Computed properties of MnCr2TiO6 (R3)

This crystal was modelled from MnNi2TiO6 (R3; itself made from NiTiO3 by substitution) by replacing Ni by Cr.

PBEsol: plane-wave DFT (VASP), gave the structure
PET-OMat-S: machine-learned potential, relaxed for itself

Computing times, on virtual CPUs of a shared server
Method | k-points | One run
PBEsol (VASP) | 8×8×8 | 2.9 min on 12 CPUs
PET-OMat-S | n/a | under 1 s on 1 CPU
One run is the wall time to compute the 10-atom cell from scratch, at fixed geometry with those k-points, plus any analysis of its bands, orbitals and charges, which differs between methods.

The formation energy's elemental references include antiferromagnetic fcc Mn. In PBEsol, the conduction edge lies off the points of symmetry and was only roughly located, which at times puts the electron mass 10% or more off. Bulk MnCr2TiO6 was computed with one antiparallel order, which can lower its symmetry. At its relaxed geometry under PBEsol, the parallel order ends about 120 meV per magnetic atom higher, and no other order was tried.

Property | PBEsol | PET-OMat-S
Band gap (eV) | 0.72 | n/a
Formation energy (eV/atom) | −2.222 | n/a
Spin moment per atom (μB) | 0.10 | n/a
Volume per atom (Å³) | 9.93 | 10.73
Bulk modulus (GPa) | n/a | 174
Harmonic-mean electron mass (m_e) | 1.704 | n/a

In PBEsol the valence edge is mainly Mn d and O p; the conduction edge is mainly Ti d and Cr d.

At 0 K, PET-OMat-S finds no imaginary vibration in a supercell of 80 atoms.

The crystal is trigonal (R3). Its primitive cell in POSCAR format:
MnCr2TiO6
1.0
2.517 1.4532 4.5255
-2.517 1.4532 4.5255
0 -2.9064 4.5255
O Ti Mn Cr
6 1 1 2
Direct
0.7562 0.0587 0.4205
0.0587 0.4205 0.7562
0.4205 0.7562 0.0587
0.2818 0.94 0.532
0.94 0.532 0.2818
0.532 0.2818 0.94
0.1438 0.1438 0.1438
0.866 0.866 0.866
0.3443 0.3443 0.3443
0.6567 0.6567 0.6567

Ti has 6 O at 1.89 to 2.09 Å; Mn has 6 O at 2.02 to 2.30 Å; Cr has 6 O at 1.94 to 2.01 Å.